Computed properties of Y6Cu2AlIn3 (I4mm)

This crystal was derived from Y3ZnAl2 (P4/mmm) by replacing 75% of the Al by In in an ordered pattern, then replacing Zn by Cu.

How was it computed?
The geometry is from r2SCAN (our DFT code, 500 eV cutoff) under symmetry constraints. Values from the hybrid HSE06 (our DFT code) and PBEsol (our DFT code) follow a separate relaxation.

Computing times, on virtual CPUs of a shared AMD EPYC server
Method | k-points | One run
r2SCAN (our DFT code) | 6×6×6 | 96 s on 1 CPU
PBEsol (our DFT code) | 6×6×6 | 59 s on 1 CPU
r2SCAN-L (VASP) | 6×6×6 | not given
r2SCAN+SOC (our DFT code) | 6×6×6 | 84 s on 4 CPUs
HSE06 (our DFT code) | 6×6×6 | 59 s on 12 CPUs
HISS (our DFT code) | 6×6×6 | 87 s on 12 CPUs
One run is the wall time to compute the 12-atom cell from scratch, at fixed geometry with those k-points, plus any analysis of its bands, orbitals and charges, which differs between methods.

HSE06 tends to make a metal's bands too wide and its moments too large, so a GGA is often nearer to measurement. The density of states is a broadened average over interpolated bands, and can be 20% or more from the value at the Fermi level itself.

Where are the atoms?
The crystal is tetragonal (I4mm). Its primitive cell in POSCAR format:
Y6Cu2AlIn3
1.0
-3.5224 3.5224 0
-3.5224 -3.5224 0
3.5224 0 11.6747
In Al Cu Y
3 1 2 6
Direct
0.0901 0.5901 0.1802
0.4117 0.9117 0.8234
0.9117 0.4117 0.8235
0.5897 0.0897 0.1793
0.2483 0.7483 0.4966
0.7478 0.2478 0.4956
0.0033 0.0033 0.0065
0.5033 0.5033 0.0065
0.1762 0.1762 0.3523
0.6762 0.6762 0.3523
0.3209 0.3209 0.6418
0.8209 0.8209 0.6418

What does the calculation predict?
Property | Method and value
Formation energy (eV/atom) | r2SCAN gives −0.470, HSE06 gives −0.476, PBEsol gives −0.420
Volume per atom (Å³) | r2SCAN gives 24.14, HSE06 gives 24.31, PBEsol gives 23.29
Bulk modulus (GPa) | PBEsol gives 69
Density of states within 0.4 eV of E_F (states/eV per atom) | r2SCAN gives 0.60, HSE06 gives 0.48, PBEsol gives 0.71

It has no band gap in r2SCAN, and the states at the Fermi level are mainly Y d. It has none in HSE06 or HISS either.

What is known of its stability?
At 0 K, r2SCAN finds no imaginary vibration at the zone centre, though the machine-learned potential PET-MAD-S 1.6 finds a vibration that is very soft or unstable.